Crystal record: Sr2Pt3LiSn4 (P-4m2)

This crystal was modelled from Sr2Pt3CuSn4 (P-4m2) by replacing Cu by Li.

Method
Structure relaxed by r2SCAN in the program VASP. Relaxed separately: PBEsol (VASP), the machine-learned potential PET-OMat-S and SOGGA (VASP).

Computing times, on virtual CPUs of a shared Intel Xeon server
Method | k-points | One run
r2SCAN (VASP) | 7×7×3 | 3.7 min on 4 CPUs
PBEsol (VASP) | 7×7×3 | 3.6 min on 1 CPU
SOGGA (VASP) | 7×7×3 | 3.1 min on 1 CPU
PET-OMat-S | n/a | under 1 s on 1 CPU
One run is the wall time to compute the 10-atom cell from scratch, at fixed geometry with those k-points, plus any analysis of its bands, orbitals and charges, which differs between methods.

In a related crystal, the density of states at E_F still moved on a denser k-mesh. SOGGA is a GGA for solids, which keeps the gradient expansion to second order. The density of states is a broadened average over interpolated bands, and can be 20% or more from the value at the Fermi level itself.

Structure
Tetragonal, P-4m2 (No. 115), with a = 4.645 Å, c = 10.794 Å
Li 1b (1/2, 1/2, 0)
Sr 2g (0, 1/2, 0.2457)
Sn 1c (1/2, 1/2, 1/2), 1d (0, 0, 1/2), 2g (1/2, 0, 0.1269)
Pt 1a (0, 0, 0), 2g (1/2, 0, 0.3732)

Properties
Formation energy (eV/atom): r2SCAN gives −0.802, PBEsol gives −0.751, PET-OMat-S gives −0.725, SOGGA gives −0.742
Volume per atom (Å³): r2SCAN gives 23.29, PBEsol gives 22.81, PET-OMat-S gives 23.91, SOGGA gives 22.55
Density of states at E_F (states/eV per atom): r2SCAN gives 0.43, PBEsol gives 0.46, SOGGA gives 0.45

It has no band gap in r2SCAN, and the states at the Fermi level are mainly Pt d and Sn p.

Stability
At 0 K, PET-OMat-S finds it unstable against strain.